Magnetic moments of Gd2Ti2O7 (Fd-3m)

The starting structure is Materials Project mp-5302.

Method
VASP relaxed the atoms and the lattice in PBE+U, with PBE PAW potentials (O, Ti_pv, Gd), a 520 eV cutoff, Gaussian smearing of 0.05 eV, U = 6 eV on Gd f and 4×4×4 k-points along the computed cell's own vectors. The spins are collinear and spin–orbit coupling is left out, so no moment has an orbital part. An atom's moment is the part within a sphere round it, so the atoms' moments needn't add up to the cell's. In a test, a search of spin orders like the one below ended with antiparallel spins for three in four known antiferromagnets, and with parallel ones for seven in eight ferromagnets.

Computing times, on virtual CPUs of a shared server
Method | k-points | Work | Runs | Total CPU time
PBE+U (VASP) | 4×4×4 | 1 cell of 22 atoms, relaxed | 4 | 4.4 h
A total includes any relaxation, mostly from another method's geometry, and further runs for band edges, spin states, other properties or references, whose cells and meshes can differ.

The PBE+U formation energy is against the pure elements, each relaxed by the same method. It includes the fitted corrections of Wang et al. (2021) that the Materials Project uses: −0.687 eV for each O. In a test on known compounds, such values lay typically 0.05 eV per atom from measured enthalpies, and over 0.18 in one case of ten. It doesn't show whether the crystal is stable against other compounds.

Structure
The crystal is cubic, Fd-3m (No. 227, origin choice 1), with a = 10.266 Å. These and the sites are of the conventional cell, and the computed one has 22 atoms.

Element | Site | Position | Spin moment in PBE+U (μB)
O | 8a | 0, 0, 0 | −0.03
O | 48f | 0, 0, 0.2973 | −0.01
Ti | 16d | 0.1250, 0.1250, 0.6250 | 0.00
Gd | 16c | 0.1250, 0.1250, 0.1250 | 6.84

Results
Net spin moment of the 22-atom cell: PBE+U gives 28.00 μB
Formation energy: PBE+U gives −3.724 eV/atom
Volume: PBE+U gives 12.29 Å³ per atom

In PBE+U the state given has parallel spins, and a gap at the computed k-points. Its spins started with sizes of 0.6 μB on Ti and 7 μB on Gd. The crystal was first relaxed from a start with parallel spins, and two other patterns of signs were then tried at that geometry. The first state is the one given. The nearest other had antiparallel spins that cancel, and lay within 1 meV per atom of Gd of it, above or below. So small a difference leaves the true order open. The relaxation kept the symmetry of the atoms and their starting spins. Any distortions of under 0.02 Å were then averaged out.

Experiment
The measured lattice constant a is 10.1851 Å at 295 K (Gómez-Pérez et al., 2015; the middle of 9 reports), while PBE+U gives 10.266 Å. The measured magnetic order is antiferromagnetic (quoted by Wills et al., 2006). The measured formation enthalpy is −3.602 eV/atom (Helean et al., 2002; it is an enthalpy at finite temperature), while PBE+U gives −3.724 eV/atom.